Relaxed structures: Ag4SiGeS6

A uniaxial stress strained Ag4SiGeS6 along [100]. Positive strain is tensile. Indices refer to the conventional cell of the ordered crystal (P1). The atoms and the rest of the lattice relaxed, so that the only stress is the imposed one.

Ag4SiGeS6 (P1), -2% uniaxial strain along [100], relaxed in r2SCAN (VASP):
12
Lattice="-0.8763 -6.2325 -3.2212 -0.7822 6.2272 -3.2184 6.3971 0.0064 -0.1244" pbc="T T T"
S -0.817 -1.015 -5.624
S 2.403 0.989 -5.538
Ge -0.726 -0.991 -3.46
Si 2.47 1.005 -3.463
Ag -0.856 -4.978 -3.26
Ag 5.6 2.982 -3.301
Ag 2.459 4.991 -3.324
Ag 2.44 -2.985 -3.202
S 3.549 -0.745 -2.662
S 0.441 0.812 -2.605
S 0.028 -2.788 -2.496
S 3.217 2.721 -2.543

Ag4SiGeS6 (P1), -2% uniaxial strain along [100], relaxed in PBEsol (VASP):
12
Lattice="-0.915 -6.0924 -3.1976 -0.8273 6.0842 -3.186 6.4144 0.0027 -0.0446" pbc="T T T"
S -0.851 -1.022 -5.597
S 2.382 0.986 -5.478
Ge -0.759 -0.989 -3.421
Si 2.446 0.999 -3.39
Ag -0.881 -4.918 -3.256
Ag 2.422 4.93 -3.269
Ag 5.545 2.898 -3.173
Ag 2.362 -2.915 -3.132
S 3.504 -0.764 -2.577
S 0.396 0.824 -2.554
S 3.195 2.718 -2.455
S -0.002 -2.786 -2.439

Ag4SiGeS6 (P1), -1% uniaxial strain along [100], relaxed in r2SCAN (VASP):
12
Lattice="-0.9006 -6.2039 -3.2236 -0.8122 6.1961 -3.214 6.4631 0.003 -0.0901" pbc="T T T"
S -0.827 -1.021 -5.626
S 2.43 0.989 -5.529
Ge -0.748 -0.989 -3.461
Si 2.482 0.998 -3.453
Ag -0.855 -4.969 -3.285
Ag 2.478 4.98 -3.318
Ag 2.403 -2.976 -3.152
Ag 5.607 2.964 -3.219
S 3.569 -0.751 -2.657
S 0.435 0.81 -2.617
S -0.009 -2.778 -2.472
S 3.215 2.708 -2.511

Ag4SiGeS6 (P1), -1% uniaxial strain along [100], relaxed in PBEsol (VASP):
12
Lattice="-0.9349 -6.0664 -3.195 -0.8516 6.0567 -3.1791 6.4809 0 -0.0199" pbc="T T T"
S -0.863 -1.024 -5.593
S 2.406 0.985 -5.469
Ge -0.777 -0.985 -3.418
Si 2.463 0.991 -3.379
Ag -0.893 -4.904 -3.261
Ag 2.433 4.916 -3.254
Ag 2.343 -2.905 -3.092
Ag 5.568 2.88 -3.11
S 3.532 -0.768 -2.571
S 0.399 0.823 -2.56
S -0.023 -2.775 -2.421
S 3.209 2.705 -2.432

Ag4SiGeS6 (P1), +1% uniaxial strain along [100], relaxed in r2SCAN (VASP):
12
Lattice="-0.941 -6.148 -3.2146 -0.8524 6.1407 -3.2047 6.5932 0.0021 -0.0456" pbc="T T T"
S -0.857 -1.013 -5.616
S 2.463 0.98 -5.507
Ge -0.773 -0.973 -3.451
Si 2.521 0.983 -3.429
Ag -0.906 -4.929 -3.279
Ag 2.485 4.942 -3.298
Ag 2.386 -2.947 -3.088
Ag 5.666 2.932 -3.119
S 3.635 -0.755 -2.642
S 0.448 0.812 -2.616
S 3.258 2.687 -2.478
S -0.032 -2.755 -2.448

Ag4SiGeS6 (P1), +1% uniaxial strain along [100], relaxed in PBEsol (VASP):
12
Lattice="-0.9724 -6.0149 -3.1859 -0.8886 6.0047 -3.168 6.6119 -0.0007 0.0192" pbc="T T T"
S -0.897 -1.016 -5.576
S 2.437 0.975 -5.445
Ge -0.805 -0.968 -3.4
Si 2.501 0.974 -3.353
Ag -0.947 -4.864 -3.244
Ag 2.437 4.878 -3.221
Ag 2.341 -2.881 -3.052
Ag 5.642 2.851 -3.032
S 3.597 -0.773 -2.551
S 0.413 0.825 -2.553
S -0.031 -2.753 -2.405
S 3.266 2.684 -2.411

Ag4SiGeS6 (P1), +2% uniaxial strain along [100], relaxed in r2SCAN (VASP):
12
Lattice="-0.9604 -6.1199 -3.2104 -0.8725 6.1132 -3.2009 6.658 0.0014 -0.0243" pbc="T T T"
S -0.872 -1.009 -5.61
S 2.48 0.976 -5.496
Ge -0.786 -0.964 -3.444
Si 2.54 0.975 -3.417
Ag -0.931 -4.91 -3.275
Ag 2.489 4.923 -3.288
Ag 2.378 -2.936 -3.062
Ag 5.697 2.919 -3.075
S 3.665 -0.758 -2.634
S 0.454 0.814 -2.615
S 3.282 2.677 -2.465
S -0.041 -2.743 -2.438

Ag4SiGeS6 (P1), +2% uniaxial strain along [100], relaxed in PBEsol (VASP):
12
Lattice="-0.9915 -5.9889 -3.1798 -0.9064 5.9793 -3.1629 6.6771 -0.0005 0.0383" pbc="T T T"
S -0.914 -1.011 -5.567
S 2.452 0.97 -5.432
Ge -0.817 -0.959 -3.39
Si 2.52 0.967 -3.339
Ag -0.977 -4.844 -3.233
Ag 2.438 4.859 -3.208
Ag 2.34 -2.869 -3.031
Ag 5.68 2.838 -2.996
S 3.629 -0.776 -2.541
S 0.421 0.827 -2.548
S -0.035 -2.742 -2.397
S 3.296 2.675 -2.4

Ag4SiGeS6 (P1), +2% uniaxial strain along [100], other dimensions held, relaxed in r2SCAN (VASP):
12
Lattice="-0.9386 -6.1771 -3.2163 -0.8472 6.1703 -3.2084 6.6587 0.0032 -0.0732" pbc="T T T"
S -0.852 -1.02 -5.619
S 2.502 0.987 -5.53
Ge -0.765 -0.972 -3.45
Si 2.561 0.984 -3.448
Ag 2.499 4.965 -3.295
Ag -0.919 -4.953 -3.248
Ag 5.735 2.94 -3.162
Ag 2.418 -2.955 -3.117
S 3.691 -0.755 -2.664
S 0.48 0.815 -2.623
S -0.008 -2.764 -2.467
S 3.315 2.698 -2.516

Ag4SiGeS6 (P1), +2% uniaxial strain along [100], other dimensions held, relaxed in PBEsol (VASP):
12
Lattice="-0.9725 -6.0404 -3.1902 -0.8878 6.0306 -3.1733 6.6773 -0.0007 -0.0004" pbc="T T T"
S -0.89 -1.02 -5.582
S 2.476 0.978 -5.464
Ge -0.803 -0.965 -3.4
Si 2.535 0.974 -3.367
Ag -0.958 -4.886 -3.222
Ag 2.453 4.897 -3.221
Ag 2.368 -2.897 -3.078
Ag 5.707 2.866 -3.071
S 3.642 -0.779 -2.569
S 0.435 0.833 -2.56
S -0.012 -2.761 -2.425
S 3.319 2.692 -2.442
